Al4BNSb4 (R3m)

This crystal was built from Ga4BNP4 (R3m; itself made from GaP by substitution) by replacing Ga by Al, then replacing P by Sb.

r2SCAN: meta-GGA DFT (our DFT code), gave the structure
PBEsol: plane-wave DFT (our DFT code), relaxed for itself
PET-OMat-S: machine-learned potential, relaxed for itself

Computing times, on virtual CPUs of a shared AMD EPYC server
Method | k-points | One run
r2SCAN (our DFT code) | 10×10×10 | 3.9 min on 1 CPU
r2SCAN (VASP) | 10×10×10 | not given
PBEsol (our DFT code) | 10×10×10 | 2.4 min on 1 CPU
mBEEF (VASP) | 10×10×10 | not given
r2SCAN+SOC (our DFT code) | 10×10×10 | 2.2 min on 4 CPUs
HSE06 (our DFT code) | 10×10×10 | 2.1 min on 16 CPUs
PET-OMat-S | n/a | under 1 s on 1 CPU
One run is the wall time to compute the 10-atom cell from scratch, at fixed geometry with those k-points, plus any analysis of its bands, orbitals and charges, which differs between methods.

A machine-learned potential finds that this structure, once disturbed, distorts and gains at least 134 meV per atom. The density of states is a broadened average over interpolated bands, and can be 20% or more from the value at the Fermi level itself.

Trigonal, R3m (No. 160, hexagonal axes), with a = 3.996 Å, c = 49.886 Å
B 3a (0, 0, 0.9947)
N 3a (0, 0, 0.2518)
Sb 3a (0, 0, 0.0406), 3a (0, 0, 0.4490), 3a (0, 0, 0.8575), 3a (0, 0, 0.6472)
Al 3a (0, 0, 0.3962), 3a (0, 0, 0.8049), 3a (0, 0, 0.2145), 3a (0, 0, 0.5936)

At 0 K, PET-OMat-S finds it unstable, with imaginary vibration at the zone centre (down to 87i cm⁻¹). In r2SCAN it is unstable against its elements.

Method | Formation energy (eV/atom) | Volume per atom (Å³) | Density of states at E_F (states/eV per atom)
r2SCAN | 0.049 | 23.00 | 0.11
PBEsol | 0.134 | 22.60 | 0.19
PET-OMat-S | 0.118 | 23.39 | n/a

It has no band gap in r2SCAN. It has none in HSE06 either.